Crystal record: NbPtSi (P63mc)

This crystal was built from HfPtSi (P63mc) by replacing Hf by Nb.

How was it computed?
r2SCAN: meta-GGA DFT (our DFT code), gave the structure
PBEsol: plane-wave DFT (our DFT code), relaxed for itself

Computing times, on virtual CPUs of a shared AMD EPYC server
Method | k-points | One run
r2SCAN (our DFT code) | 11×11×6 | 34 s on 1 CPU
PBEsol (our DFT code) | 11×11×6 | 42 s on 1 CPU
r2SCAN+rVV10 (VASP) | 11×11×6 | not given
SCAN+rVV10 (VASP) | 11×11×6 | not given
HSE06 (our DFT code) | 9×9×5 | 64 s on 4 CPUs
HSE12 (our DFT code) | 9×9×5 | 73 s on 4 CPUs
PBEsol+DMFT (w2dynamics) | 14×14×8 | not given
One run is the wall time to compute the 6-atom cell from scratch, at fixed geometry with those k-points, plus any analysis of its bands, orbitals and charges, which differs between methods. DMFT's k-points and times are for primitive cells, which can have fewer atoms, and one run covers its bands and all the iterations of its loop.

The plasma energy is the unscreened one, from the bands' slopes on the Fermi surface, which was sampled on a fine grid of its own, and not on the k-mesh. It is not the plasmon's energy, which is shifted by transitions between bands. Among metals that have been measured, Drude fits to optical data mostly come within 10% of such values for simple and noble metals. They are up to about 40% lower for transition metals and their compounds, and lower still for strongly correlated ones. The mean over directions is a root mean square. Spin-orbit coupling can matter with Pt: in tests on metals with 5d elements, it lowered the plasma energy by 5% typically and 17% at most. The resistivity is only the part that phonons cause in a perfect, ordered crystal, by the Boltzmann equation with harmonic phonons and no thermal expansion. In tests, half of 74 compounds measured 1.1 to 2 times r2SCAN's value, or 1.2 to 2.1 times PBEsol's, in part from their defects. A quarter measured more, carbides often several times as much, and a few about a third less than was computed. Spin-orbit coupling is left out, and can matter with Pt: in tests with Ta, W, Re, Ir and Pt, leaving it out put the resistivity 4 to 36% low. With a mean free path under about 3 nm a real metal's resistivity begins to saturate. That is left out, and may be why PBEsol puts titanium's and vanadium's about 25% high. Vanadium's is 60% high in r2SCAN, which makes its coupling too strong. The mean over directions is the inverse of the mean conductivity, and is near a polycrystal's value.

Where are the atoms?
The crystal is hexagonal (P63mc). Its primitive cell in POSCAR format:
NbPtSi
1.0
4.2487 0 0
-2.1244 3.6795 0
0 0 5.9617
Si Nb Pt
2 2 2
Direct
0.3333 0.6667 0.7692
0.6667 0.3333 0.2692
0 0 0.9866
0 0 0.4866
0.3333 0.6667 0.1986
0.6667 0.3333 0.6986

What is known of its stability?
At 0 K, r2SCAN finds no imaginary vibration in a supercell of 192 atoms.

What does the calculation predict?
Method | Formation energy (eV/atom) | Volume per atom (Å³) | Resistivity from phonons at 300 K (mean over directions), in μΩ cm | Drude plasma energy (mean over directions), in eV
r2SCAN | −0.659 | 15.53 | n/a | 3.41
PBEsol | −0.681 | 15.20 | 84 | 3.54

It has no band gap in r2SCAN, and the states at the Fermi level are mainly Nb d. It has none in HSE06 or HSE12 either. Dynamical mean-field theory (PBEsol+DMFT in w2dynamics; U = 3 eV and J = 0.48 eV on Nb d) describes the paramagnet at 600 K. Such results depend on U and J. The paramagnet is a Fermi liquid. It has a mass enhancement of 1.2 and no large unscreened d moment.

What has been measured?
A sample of this composition has been made, with a cell that fits Pnma (quoted by Ackerbauer, 2009).